Relaxed structures: MgHg2Zn2S5

One point defect at a time was put into MgHg2Zn2S5: S vacancy (site 1 of 5); Mg-on-Zn antisite (site 2 of 2); O interstitial. The perfect cell has 30 atoms. Its lattice was held, and the atoms relaxed.

MgHg2Zn2S5 (R3m), relaxed in HSE06:
{"group": "R3m", "cell": {"a": 4.005, "c": 49.317}, "sites": [["Hg", "3a", 0, 0, 0.2681], ["Hg", "3a", 0, 0, 0.7348], ["Mg", "3a", 0, 0, 0.8643], ["S", "3a", 0, 0, 0.0476], ["S", "3a", 0, 0, 0.3195], ["S", "3a", 0, 0, 0.5149], ["S", "3a", 0, 0, 0.7863], ["S", "3a", 0, 0, 0.9138], ["Zn", "3a", 0, 0, 0.0001], ["Zn", "3a", 0, 0, 0.4674]]}

MgHg2Zn2S5 (R3m), relaxed in r2SCAN+D3(BJ):
{"group": "R3m", "cell": {"a": 3.96, "c": 49.219}, "sites": [["Hg", "3a", 0, 0, 0.2687], ["Hg", "3a", 0, 0, 0.7353], ["Mg", "3a", 0, 0, 0.8642], ["S", "3a", 0, 0, 0.0471], ["S", "3a", 0, 0, 0.3198], ["S", "3a", 0, 0, 0.5145], ["S", "3a", 0, 0, 0.7865], ["S", "3a", 0, 0, 0.9134], ["Zn", "3a", 0, 0, 0.0001], ["Zn", "3a", 0, 0, 0.4673]]}

A neutral S vacancy (site 1 of 5) in MgHg2Zn2S5 (R3m), 30-atom cell, relaxed in HSE06:
29
Lattice="0 -6.9368 0 -6.0074 -3.4684 0 -2.0025 -1.1561 -16.439" pbc="T T T"
Zn -6.073 -8.716 -16.324
Zn -2.575 -7.838 -16.324
S -4.124 -4.693 -14.242
S -6.063 -8.086 -14.124
S -2.024 -1.208 -14.124
Hg -6.027 -10.395 -13.061
Hg -4.005 -6.959 -13.061
Hg -2.171 -3.565 -13.117
S -4.002 -6.929 -10.559
S -5.999 -3.47 -10.559
S -2.014 -3.475 -10.587
Zn -3.995 -9.239 -9.797
Zn -6.013 -5.784 -9.818
Zn -1.989 -5.778 -9.797
S -3.971 -9.182 -7.474
S -5.988 -5.769 -7.493
S -1.927 -5.784 -7.474
Mg -1.996 -3.465 -6.655
Mg -3.963 -6.849 -6.592
Mg -5.911 -3.476 -6.592
S -3.936 -6.602 -4.156
S -5.683 -3.576 -4.156
S -2.098 -3.524 -4.24
Hg -5.908 -8.076 -3.838
Hg -1.938 -8.015 -3.838
Hg -3.698 -4.447 -1.953
S -6.055 -8.143 -0.847
S -2.07 -8.11 -0.847
Zn -1.924 -3.423 -0.162

A neutral S vacancy (site 1 of 5) in MgHg2Zn2S5 (R3m), 30-atom cell, relaxed in PBEsol:
29
Lattice="0 -6.864 0 -5.9444 -3.432 0 -1.9815 -1.144 -16.338" pbc="T T T"
Zn -6.007 -8.603 -16.253
Zn -2.528 -7.764 -16.253
S -4.086 -4.647 -14.193
S -6.001 -7.987 -14.072
S -1.991 -1.203 -14.072
Hg -5.96 -10.273 -12.994
Hg -3.951 -6.889 -12.994
Hg -2.159 -3.534 -13.033
S -3.958 -6.856 -10.499
S -5.935 -3.431 -10.499
S -1.993 -3.438 -10.518
Zn -5.947 -5.721 -9.77
Zn -3.956 -9.139 -9.744
Zn -1.967 -5.721 -9.744
S -5.92 -5.706 -7.461
S -3.932 -9.08 -7.436
S -1.904 -5.729 -7.436
Mg -1.972 -3.426 -6.6
Mg -3.921 -6.776 -6.516
Mg -5.847 -3.44 -6.516
S -2.112 -3.507 -4.177
S -3.896 -6.481 -4.069
S -5.579 -3.565 -4.069
Hg -5.846 -7.993 -3.768
Hg -1.919 -7.93 -3.768
Hg -3.683 -4.414 -1.925
S -5.994 -8.051 -0.876
S -2.044 -8.03 -0.876
Zn -1.936 -3.406 -0.188

A neutral S vacancy (site 1 of 5) in MgHg2Zn2S5 (R3m), 30-atom cell, relaxed in r2SCAN:
29
Lattice="0 -6.9008 0 -5.9763 -3.4504 0 -1.9921 -1.1501 -16.4775" pbc="T T T"
Zn -6.035 -8.664 -16.377
Zn -2.552 -7.795 -16.377
S -4.108 -4.672 -14.303
S -6.03 -8.024 -14.195
S -1.996 -1.21 -14.195
Hg -5.995 -10.314 -13.084
Hg -3.961 -6.936 -13.084
Hg -2.177 -3.557 -13.123
S -3.976 -6.89 -10.577
S -1.999 -3.454 -10.598
S -5.963 -3.448 -10.577
Zn -3.972 -9.186 -9.813
Zn -5.977 -5.751 -9.838
Zn -1.973 -5.747 -9.813
S -3.953 -9.135 -7.501
S -1.919 -5.757 -7.501
S -5.962 -5.742 -7.523
Mg -1.991 -3.45 -6.657
Mg -3.947 -6.814 -6.598
Mg -5.883 -3.461 -6.598
S -3.928 -6.541 -4.163
S -5.637 -3.582 -4.163
S -2.135 -3.533 -4.239
Hg -5.89 -8.041 -3.864
Hg -1.941 -7.981 -3.864
Hg -3.7 -4.436 -1.866
S -6.018 -8.096 -0.865
S -2.052 -8.065 -0.865
Zn -1.881 -3.386 -0.154

A neutral S vacancy (site 1 of 5) in MgHg2Zn2S5 (R3m), 30-atom cell, relaxed in r2SCAN+D3(BJ):
29
Lattice="0 -6.859 0 -5.94 -3.4295 0 -1.98 -1.1432 -16.4064" pbc="T T T"
Zn -5.989 -8.56 -16.343
Zn -2.488 -7.766 -16.343
S -4.079 -4.641 -14.252
S -5.985 -7.963 -14.155
S -1.969 -1.201 -14.155
Hg -2.156 -3.531 -13.067
Hg -5.952 -10.24 -13.032
Hg -3.924 -6.894 -13.032
S -1.984 -3.432 -10.553
S -3.948 -6.848 -10.533
S -5.924 -3.425 -10.533
Zn -3.946 -9.129 -9.767
Zn -5.939 -5.715 -9.794
Zn -1.959 -5.712 -9.767
S -3.931 -9.078 -7.46
S -5.93 -5.71 -7.483
S -1.908 -5.724 -7.46
Mg -3.926 -6.772 -6.554
Mg -5.848 -3.443 -6.554
Mg -1.983 -3.431 -6.61
S -2.153 -3.529 -4.2
S -3.913 -6.492 -4.125
S -5.599 -3.573 -4.125
Hg -5.867 -7.995 -3.828
Hg -1.937 -7.943 -3.828
Hg -3.731 -4.44 -1.837
S -5.978 -8.036 -0.886
S -2.029 -8.018 -0.886
Zn -1.887 -3.376 -0.166

A neutral Mg-on-Zn antisite (site 2 of 2) in MgHg2Zn2S5 (R3m), 30-atom cell, relaxed in HSE06:
30
Lattice="0 -6.9368 0 -6.0074 -3.4684 0 -2.0025 -1.1561 -16.439" pbc="T T T"
Zn -6.007 -8.093 -16.432
Zn -2.002 -1.155 -16.432
S -6.005 -8.094 -14.087
S -2.003 -8.09 -14.087
S -4.007 -4.626 -14.035
Hg -6.017 -10.4 -13.056
Hg -4.005 -6.947 -13.056
Hg -1.994 -3.463 -13.068
S -6.01 -10.404 -10.521
S -4.005 -6.94 -10.521
S -2 -3.467 -10.532
Zn -6.011 -5.783 -9.822
Zn -2.003 -5.775 -9.822
Zn -4.001 -2.316 -9.822
S -6.013 -5.784 -7.479
S -2.003 -5.773 -7.479
S -3.998 -2.317 -7.479
Mg -4.005 -6.937 -6.714
Mg -6.008 -3.468 -6.714
Mg -2.002 -3.468 -6.672
S -4.005 -6.937 -4.277
S -6.008 -3.468 -4.277
S -2.002 -3.468 -4.226
Hg -5.989 -8.103 -3.238
Hg -2.002 -8.072 -3.238
Hg -4.024 -4.635 -3.239
S -5.942 -8.13 -0.708
S -2.002 -8.017 -0.708
S -4.071 -4.663 -0.709
Mg -2.003 -3.469 -0.023

A neutral Mg-on-Zn antisite (site 2 of 2) in MgHg2Zn2S5 (R3m), 30-atom cell, relaxed in PBEsol:
30
Lattice="0 -6.864 0 -5.9444 -3.432 0 -1.9815 -1.144 -16.338" pbc="T T T"
Zn -5.943 -8.008 -16.322
Zn -1.981 -8.007 -16.322
S -5.942 -8.01 -14.012
S -1.982 -8.005 -14.012
S -3.966 -4.578 -13.95
Hg -5.956 -10.29 -12.964
Hg -3.963 -6.877 -12.964
Hg -1.971 -3.426 -12.98
S -5.948 -10.294 -10.455
S -3.963 -6.868 -10.455
S -1.979 -3.431 -10.469
Zn -5.949 -5.723 -9.777
Zn -1.983 -5.713 -9.778
Zn -3.958 -2.293 -9.778
S -5.954 -5.726 -7.462
S -1.983 -5.708 -7.462
S -3.953 -2.295 -7.462
Mg -3.963 -6.865 -6.682
Mg -5.945 -3.432 -6.682
Mg -1.981 -3.432 -6.62
S -3.962 -6.864 -4.253
S -5.944 -3.431 -4.253
S -1.981 -3.432 -4.181
Hg -5.92 -8.022 -3.195
Hg -1.981 -7.98 -3.195
Hg -3.987 -4.59 -3.196
S -5.858 -8.057 -0.691
S -1.98 -7.908 -0.691
S -4.049 -4.626 -0.691
Mg -1.982 -3.432 -0.032

A neutral Mg-on-Zn antisite (site 2 of 2) in MgHg2Zn2S5 (R3m), 30-atom cell, relaxed in r2SCAN:
30
Lattice="0 -6.9008 0 -5.9763 -3.4504 0 -1.9921 -1.1501 -16.4775" pbc="T T T"
Zn -5.975 -8.051 -16.466
Zn -1.992 -8.05 -16.466
S -5.974 -8.052 -14.143
S -1.992 -8.048 -14.143
S -3.987 -4.602 -14.077
Hg -5.989 -10.344 -13.065
Hg -3.984 -6.916 -13.065
Hg -1.979 -3.443 -13.079
S -5.979 -10.35 -10.537
S -3.984 -6.904 -10.537
S -1.989 -3.449 -10.549
Zn -5.98 -5.753 -9.845
Zn -1.993 -5.745 -9.845
Zn -3.98 -2.304 -9.845
S -5.983 -5.755 -7.518
S -1.993 -5.741 -7.518
S -3.977 -2.306 -7.518
Mg -3.984 -6.901 -6.739
Mg -5.977 -3.45 -6.739
Mg -1.992 -3.45 -6.689
S -3.984 -6.901 -4.309
S -5.976 -3.45 -4.309
S -1.992 -3.45 -4.249
Hg -5.955 -8.063 -3.224
Hg -1.992 -8.026 -3.224
Hg -4.006 -4.613 -3.225
S -5.901 -8.094 -0.7
S -1.991 -7.964 -0.7
S -4.06 -4.644 -0.7
Mg -1.993 -3.451 -0.02

A neutral Mg-on-Zn antisite (site 2 of 2) in MgHg2Zn2S5 (R3m), 30-atom cell, relaxed in r2SCAN+D3(BJ):
30
Lattice="0 -6.859 0 -5.94 -3.4295 0 -1.98 -1.1432 -16.4064" pbc="T T T"
Zn -5.939 -8.002 -16.395
Zn -1.98 -8.001 -16.395
S -5.937 -8.004 -14.084
S -1.98 -7.999 -14.084
S -3.964 -4.575 -14.024
Hg -5.952 -10.281 -13.002
Hg -3.96 -6.873 -13.002
Hg -1.968 -3.423 -13.019
S -5.943 -10.287 -10.49
S -3.96 -6.862 -10.49
S -1.977 -3.428 -10.503
Zn -5.944 -5.718 -9.804
Zn -1.981 -5.709 -9.804
Zn -3.955 -2.291 -9.804
S -5.948 -5.72 -7.487
S -1.981 -5.706 -7.487
S -3.952 -2.292 -7.487
Mg -3.96 -6.86 -6.711
Mg -5.941 -3.429 -6.711
Mg -1.98 -3.429 -6.658
S -3.96 -6.859 -4.296
S -5.94 -3.429 -4.296
S -1.98 -3.429 -4.234
Hg -5.918 -8.014 -3.205
Hg -1.98 -7.977 -3.205
Hg -3.982 -4.586 -3.206
S -5.865 -8.044 -0.696
S -1.979 -7.916 -0.696
S -4.035 -4.616 -0.696
Mg -1.981 -3.43 -0.024

A neutral O interstitial in MgHg2Zn2S5 (R3m), 30-atom cell, relaxed in HSE06:
31
Lattice="0 -6.9368 0 -6.0074 -3.4684 0 -2.0025 -1.1561 -16.439" pbc="T T T"
Zn -6.073 -8.134 -16.421
Zn -4.055 -4.668 -16.434
Zn -2.05 -1.191 -16.411
S -6.096 -8.158 -14.086
S -4.046 -4.68 -14.1
S -2.057 -1.19 -14.077
Hg -4.099 -6.999 -13.119
Hg -6.034 -3.537 -13.086
Hg -2.07 -3.493 -13.079
S -4.091 -6.992 -10.59
S -6.03 -3.549 -10.554
S -2.081 -3.508 -10.546
Zn -2.062 -5.831 -10.047
Zn -4.069 -9.271 -9.791
Zn -6.071 -5.859 -9.818
S -1.795 -6.218 -7.783
S -4.047 -9.182 -7.458
S -6.106 -5.933 -7.477
O -2.81 -5.284 -6.846
Mg -4.021 -6.856 -6.624
Mg -5.836 -3.65 -6.637
Mg -2.15 -3.468 -6.58
S -4.038 -6.972 -4.184
S -6.045 -3.507 -4.228
S -2.038 -3.468 -4.149
Hg -6.036 -8.131 -3.205
Hg -4.038 -4.659 -3.18
Hg -2.033 -8.101 -3.149
S -6.061 -8.14 -0.668
S -4.061 -4.665 -0.648
S -2.053 -1.187 -0.632

A neutral O interstitial in MgHg2Zn2S5 (R3m), 30-atom cell, relaxed in PBEsol:
31
Lattice="0 -6.864 0 -5.9444 -3.432 0 -1.9815 -1.144 -16.338" pbc="T T T"
Zn -6.026 -8.039 -16.324
Zn -2.037 -8.036 -16.304
Zn -4.041 -4.613 -16.333
S -6.048 -8.073 -14.018
S -2.04 -8.019 -14.002
S -4.031 -4.617 -14.026
Hg -4.075 -6.917 -13.045
Hg -5.985 -3.487 -12.96
Hg -2.064 -3.442 -13.022
S -4.05 -6.907 -10.535
S -5.97 -3.495 -10.452
S -2.057 -3.445 -10.51
Zn -2.068 -5.734 -10.006
Zn -4.01 -9.158 -9.755
Zn -6.009 -5.796 -9.773
S -1.686 -6.107 -7.791
S -5.981 -5.917 -7.464
S -3.917 -9.123 -7.45
O -2.72 -5.302 -6.723
Mg -3.93 -6.85 -6.565
Mg -5.714 -3.648 -6.628
Mg -2.047 -3.484 -6.532
S -6.03 -10.324 -4.23
S -4.042 -6.909 -4.134
S -2.049 -3.417 -4.106
Hg -4.05 -4.598 -3.168
Hg -6.025 -8.054 -3.144
Hg -2.044 -7.998 -3.093
S -6.02 -8.048 -0.637
S -2.045 -8.029 -0.601
S -4.04 -4.61 -0.645

A neutral O interstitial in MgHg2Zn2S5 (R3m), 30-atom cell, relaxed in r2SCAN:
31
Lattice="0 -6.9008 0 -5.9763 -3.4504 0 -1.9921 -1.1501 -16.4775" pbc="T T T"
Zn -6.054 -8.083 -16.458
Zn -4.052 -4.644 -16.472
Zn -2.042 -1.182 -16.443
S -4.038 -4.649 -14.156
S -6.079 -8.115 -14.143
S -2.049 -8.071 -14.13
Hg -4.094 -6.96 -13.142
Hg -6.007 -3.513 -13.08
Hg -2.073 -3.462 -13.102
S -4.067 -6.954 -10.613
S -5.998 -3.526 -10.555
S -2.067 -3.482 -10.574
Zn -2.061 -5.788 -10.069
Zn -4.036 -9.218 -9.818
Zn -6.036 -5.833 -9.841
S -1.746 -6.153 -7.826
S -3.984 -9.156 -7.501
S -6.041 -5.926 -7.518
O -2.78 -5.279 -6.825
Mg -5.78 -3.649 -6.676
Mg -3.971 -6.853 -6.641
Mg -2.097 -3.469 -6.592
S -6.041 -10.386 -4.278
S -4.034 -6.948 -4.206
S -2.036 -3.438 -4.166
Hg -6.024 -8.096 -3.181
Hg -4.041 -4.632 -3.197
Hg -2.034 -8.048 -3.114
S -6.043 -8.095 -0.653
S -4.053 -4.638 -0.654
S -2.052 -8.077 -0.609

A neutral O interstitial in MgHg2Zn2S5 (R3m), 30-atom cell, relaxed in r2SCAN+D3(BJ):
31
Lattice="0 -6.859 0 -5.94 -3.4295 0 -1.98 -1.1432 -16.4064" pbc="T T T"
Zn -6.018 -8.034 -16.391
Zn -2.025 -1.178 -16.373
S -6.045 -8.069 -14.085
S -2.031 -8.022 -14.071
S -4.013 -4.623 -14.099
Hg -4.069 -6.923 -13.086
Hg -5.965 -3.493 -13.012
Hg -2.06 -3.441 -13.04
S -4.05 -6.911 -10.57
S -5.968 -3.502 -10.502
S -2.061 -3.457 -10.528
Zn -2.061 -5.75 -10.026
Zn -4.018 -9.159 -9.777
Zn -6.006 -5.797 -9.801
S -1.73 -6.104 -7.793
S -3.955 -9.102 -7.471
S -6.001 -5.896 -7.49
O -2.766 -5.247 -6.783
Mg -5.739 -3.632 -6.653
Mg -3.944 -6.82 -6.611
Mg -2.077 -3.446 -6.562
S -6.008 -10.32 -4.269
S -4.007 -6.91 -4.191
S -2.019 -3.409 -4.148
Hg -5.986 -8.048 -3.16
Hg -4.016 -4.601 -3.192
Hg -2.017 -7.991 -3.086
S -4.029 -4.612 -0.659
S -6.006 -8.048 -0.648
S -2.038 -8.029 -0.599
Zn -2.05 -3.476 0.002
